Crystal record: ScCuB (Cmcm)

The starting structure is a calculated one from the Alexandria database (agm001025924).

The geometry is from r2SCAN (our DFT code, 500 eV cutoff) under symmetry constraints. Single-point runs followed with the hybrid HSE06 (our DFT code). Values from PBEsol (our DFT code) and the machine-learned potential PET-MAD-S 1.6 follow a separate relaxation.

Computing times, on virtual CPUs of a shared Intel Xeon server
Method | k-points | One run
r2SCAN (our DFT code) | 11×10×10 | 1.9 min on 1 CPU
r2SCAN (VASP) | 11×10×10 | not given
PBEsol (our DFT code) | 11×10×10 | 92 s on 1 CPU
r2SCAN+D3(BJ)-ATM (our DFT code) | 11×10×10 | 2.2 min on 1 CPU
HSE06 (our DFT code) | 10×10×10 | 93 s on 8 CPUs
PET-MAD-S 1.6 | n/a | under 1 s on 1 CPU
One run is the wall time to compute the 6-atom cell from scratch, at fixed geometry with those k-points, plus any analysis of its bands, orbitals and charges, which differs between methods.

HSE06 tends to make a metal's bands too wide and its moments too large, so a GGA is often nearer to measurement. The density of states is a broadened average over interpolated bands, and can be 20% or more from the value at the Fermi level itself.

The crystal is orthorhombic (Cmcm). Its primitive cell in JSON:
{"lattice_angstrom": [[0.0, 0.0, -3.126], [-3.4403, 0.0, 0.0], [1.7201, 6.968, 0.0]], "species": ["B", "B", "Sc", "Sc", "Cu", "Cu"], "fractional": [[0.75, 0.47, 0.9401], [0.25, 0.53, 0.0599], [0.75, 0.0992, 0.1985], [0.25, 0.9008, 0.8015], [0.75, 0.2951, 0.5903], [0.25, 0.7049, 0.4097]]}

Property | r2SCAN | HSE06 | PBEsol | PET-MAD-S 1.6
Formation energy (eV/atom) | −0.520 | n/a | −0.505 | −0.538
Volume per atom (Å³) | 12.49 | n/a | 12.21 | 12.67
Bulk modulus (GPa) | n/a | n/a | 145 | 122
Density of states at E_F (states/eV per atom) | 0.33 | 0.24 | 0.36 | n/a
Shear modulus (GPa) | n/a | n/a | 94 | 68
Debye temperature from elasticity (K) | n/a | n/a | 596 | 513
Highest phonon at Γ (cm⁻¹) | n/a | n/a | 820 | 739

It has no band gap in r2SCAN. It has none in HSE06 either.

At 0 K, PBEsol finds no imaginary vibration at the zone centre.